Relaxed structures: Ca4Bi2O

In Ca4Bi2O, one O atom in 5 was replaced by N, S or Cl. All runs used one cell of 35 atoms, in which the atoms and the lattice relaxed.

Ca4Bi2O (I4/mmm), relaxed in r2SCAN+D3(BJ)-ATM:
{"group": "I4/mmm", "cell": {"a": 4.711, "c": 16.422}, "sites": [["Bi", "4e", 0, 0, 0.1407], ["Ca", "4c", 0, 0.5, 0], ["Ca", "4e", 0, 0, 0.3368], ["O", "2b", 0, 0, 0.5]]}

N substituting for O in Ca4Bi2O (I4/mmm), 1 in 5, relaxed in r2SCAN:
{"group": "I4/m", "cell": {"a": 10.627, "c": 16.446}, "sites": [["Bi", "4e", 0, 0, 0.3579], ["Bi", "16i", 0.101, 0.6976, 0.1411], ["Ca", "4c", 0, 0.5, 0], ["Ca", "4e", 0, 0, 0.1541], ["Ca", "8h", 0.0995, 0.1991, 0], ["Ca", "8h", 0.1002, 0.1995, 0.5], ["Ca", "16i", 0.1001, 0.7004, 0.338], ["N", "2a", 0, 0, 0], ["O", "8h", 0.0982, 0.701, 0.5]]}

N substituting for O in Ca4Bi2O (I4/mmm), 1 in 5, relaxed in PBEsol:
{"group": "I4/m", "cell": {"a": 10.533, "c": 16.288}, "sites": [["Bi", "4e", 0, 0, 0.3574], ["Bi", "16i", 0.1009, 0.6978, 0.1415], ["Ca", "4c", 0, 0.5, 0], ["Ca", "4e", 0, 0, 0.1539], ["Ca", "8h", 0.0995, 0.1992, 0], ["Ca", "8h", 0.1003, 0.1995, 0.5], ["Ca", "16i", 0.1001, 0.7004, 0.3385], ["N", "2a", 0, 0, 0], ["O", "8h", 0.0981, 0.701, 0.5]]}

N substituting for O in Ca4Bi2O (I4/mmm), 1 in 5, relaxed in r2SCAN+D3(BJ)-ATM:
{"group": "I4/m", "cell": {"a": 10.574, "c": 16.35}, "sites": [["Bi", "4e", 0, 0, 0.3577], ["Bi", "16i", 0.1009, 0.6977, 0.1413], ["Ca", "4c", 0, 0.5, 0], ["Ca", "4e", 0, 0, 0.1546], ["Ca", "8h", 0.0995, 0.1991, 0], ["Ca", "8h", 0.1003, 0.1995, 0.5], ["Ca", "16i", 0.1001, 0.7004, 0.3379], ["N", "2a", 0, 0, 0], ["O", "8h", 0.0982, 0.701, 0.5]]}

S substituting for O in Ca4Bi2O (I4/mmm), 1 in 5, relaxed in r2SCAN+D3(BJ)-ATM:
{"group": "I4/m", "cell": {"a": 10.696, "c": 16.52}, "sites": [["Bi", "4e", 0, 0, 0.3609], ["Bi", "16i", 0.1012, 0.6981, 0.1399], ["Ca", "4c", 0, 0.5, 0], ["Ca", "4e", 0, 0, 0.1691], ["Ca", "8h", 0.0981, 0.1986, 0.5], ["Ca", "8h", 0.1097, 0.2176, 0], ["Ca", "16i", 0.0972, 0.7007, 0.3344], ["O", "8h", 0.0939, 0.7028, 0.5], ["S", "2a", 0, 0, 0]]}

Cl substituting for O in Ca4Bi2O (I4/mmm), 1 in 5, relaxed in r2SCAN+D3(BJ)-ATM:
{"group": "I4/m", "cell": {"a": 10.673, "c": 16.598}, "sites": [["Bi", "4e", 0, 0, 0.3625], ["Bi", "16i", 0.0996, 0.7015, 0.1391], ["Ca", "4c", 0, 0.5, 0], ["Ca", "4e", 0, 0, 0.1759], ["Ca", "8h", 0.0979, 0.1987, 0.5], ["Ca", "8h", 0.1115, 0.2207, 0], ["Ca", "16i", 0.0965, 0.7005, 0.3334], ["Cl", "2a", 0, 0, 0], ["O", "8h", 0.0938, 0.7025, 0.5]]}
